Computed properties of Cs4F3Cl (C2/m)

The starting structure is that of CsF (Fm-3m), with 1/4 of the F replaced by Cl in one ordered arrangement.

PBEsol: plane-wave DFT (Quantum ESPRESSO), gave the structure
HSE06@PBE: hybrid DFT (GPAW), at the PBEsol geometry
SevenNet-l3i5: machine-learned potential, relaxed for itself
SCAN: meta-GGA DFT (VASP), at the PBEsol geometry

Computing times, on virtual CPUs of a shared server
Method | k-points | One run
PBEsol (Quantum ESPRESSO) | 6×6×4 | 6.2 min on 8 CPUs
SCAN (VASP) | 6×6×4 | not given
HSE06@PBE (GPAW) | 4×4×2 | not given
SevenNet-l3i5 | n/a | under 1 s on 1 CPU
One run is the wall time to compute the 8-atom cell from scratch, at fixed geometry with those k-points, plus any analysis of its bands, orbitals and charges, which differs between methods.

data_Cs4F3Cl
_symmetry_space_group_name_H-M 'C2/m'
_symmetry_Int_Tables_number 12
_cell_length_a 14.475
_cell_length_b 4.34
_cell_length_c 7.646
_cell_angle_alpha 90
_cell_angle_beta 99.89
_cell_angle_gamma 90
loop_
_atom_site_label
_atom_site_fract_x
_atom_site_fract_y
_atom_site_fract_z
F1 0.2435 0 0.7541
F2 0 0 0
Cl1 0 0.5 0.5
Cs1 0.3738 0 0.1002
Cs2 0.1439 0 0.3573

At 0 K, SevenNet-l3i5 finds no imaginary vibration in a supercell of 64 atoms.

Property | Method and value
Band gap (eV) | PBEsol gives 5.21, HSE06@PBE gives 6.74, SCAN gives 5.93
Formation energy (eV/atom) | PBEsol gives −2.504, SevenNet-l3i5 gives −2.482
Volume per atom (Å³) | PBEsol gives 29.57, SevenNet-l3i5 gives 32.80
Bulk modulus (GPa) | SevenNet-l3i5 gives 10

In PBEsol the gap is nearly direct; the valence edge is mainly Cl p; the conduction edge is mainly Cs s.